Ba2InCoO5 (Imma)

The starting structure is that of Ba2InGaO5 (Ima2), with Ga replaced by Co.

Method
VASP relaxed the atoms and the lattice in PBE+U, with PBE PAW potentials (O, Co, In_d, Ba_sv_GW), a 520 eV cutoff, Gaussian smearing of 0.05 eV, U = 3.32 eV on Co d and 4×4×4 k-points along the computed cell's own vectors. r2SCAN was run once at that geometry, with no U, from the same starting spins. The spins are collinear and spin–orbit coupling is left out, so no moment has an orbital part. An atom's moment is the part within a sphere round it, so the atoms' moments needn't add up to the cell's. In a test, such moments on V to Ni lay typically 0.2 to 0.4 μB from measured ordered moments. In a test, a search of spin orders like the one below ended with antiparallel spins for three in four known antiferromagnets, and with parallel ones for seven in eight ferromagnets.

Computing times, on virtual CPUs of a shared Intel Xeon server
Method | k-points | Work | Runs | Total CPU time
PBE+U (VASP) | 4×4×4 | 1 cell of 18 atoms, relaxed | 27 | 14 h
r2SCAN (VASP) | 4×4×4 | 1 cell of 18 atoms, fixed geometry | 1 | 90 min
A total includes any relaxation, mostly from another method's geometry, and further runs for band edges, spin states, other properties or references, whose cells and meshes can differ.

The PBE+U formation energy is against the pure elements, each relaxed by the same method but with no U on Co. It includes the fitted corrections of Wang et al. (2021) that the Materials Project uses: −0.687 eV for each O and −1.638 eV for each Co. In a test on known compounds, such values lay typically 0.05 eV per atom from measured enthalpies, and over 0.18 in one case of ten. It doesn't show whether the crystal is stable against other compounds.

Structure
The crystal is orthorhombic (Imma). Its 18-atom cell in fractional coordinates:
a, b, c = 6, 6.121, 8.97 Å; α, β, γ = 70.05°, 70.46°, 90°
O 0.7498 0.7635 0.9731
O 0.7229 0.2365 0.0269
O 0.2229 0.2365 0.0269
O 0.2498 0.7635 0.9731
O 0.341 0.4225 0.2908
O 0.6318 0.5775 0.7092
O 0.1318 0.2133 0.7092
O 0.841 0.7867 0.2908
O 0.9864 0 0.5
O 0.4864 0 0.5
Co 0.2364 0.1961 0.5
Co 0.7364 0.8039 0.5
In 0.4864 0.5 0
In 0.9864 0 0
Ba 0.8653 0.3759 0.2422
Ba 0.1075 0.6241 0.7578
Ba 0.6075 0.1182 0.7578
Ba 0.3653 0.8818 0.2422

Spin moments in μB, in the same order of atoms:
PBE+U: 0.00 0.00 0.00 0.00 0.22 −0.22 0.22 −0.22 0.00 0.00 2.86 −2.86 0.00 0.00 0.00 0.00 0.00 0.00
r2SCAN: 0.00 0.00 0.00 0.00 0.25 −0.25 0.25 −0.25 0.00 0.00 2.79 −2.79 0.00 0.00 0.00 0.00 0.00 0.00

Results
Property | Method and value
Net spin moment of the 18-atom cell | PBE+U gives 0.00 μB, r2SCAN gives 0.00 μB
Formation energy | PBE+U gives −2.340 eV/atom
Volume | PBE+U gives 16.08 Å³ per atom

In PBE+U the state given has antiparallel spins that cancel, and a gap at the computed k-points. Its spins started with sizes of 4 μB on Co. The crystal was first relaxed from a start with parallel spins, and one other pattern of signs was then tried at that geometry. That lay 107 meV per atom of Co below the first state, so it was relaxed in its turn and is the one given. The first had parallel spins, with a net moment of 8.00 μB for this cell. An order that wasn't tried may lie lower. The relaxation kept the symmetry of the atoms and their starting spins. Any distortions of under 0.02 Å were then averaged out. The crystal started in the space group Ima2 and ended in Imma. That change may belong to this one state at 0 K, and need not be seen in a sample.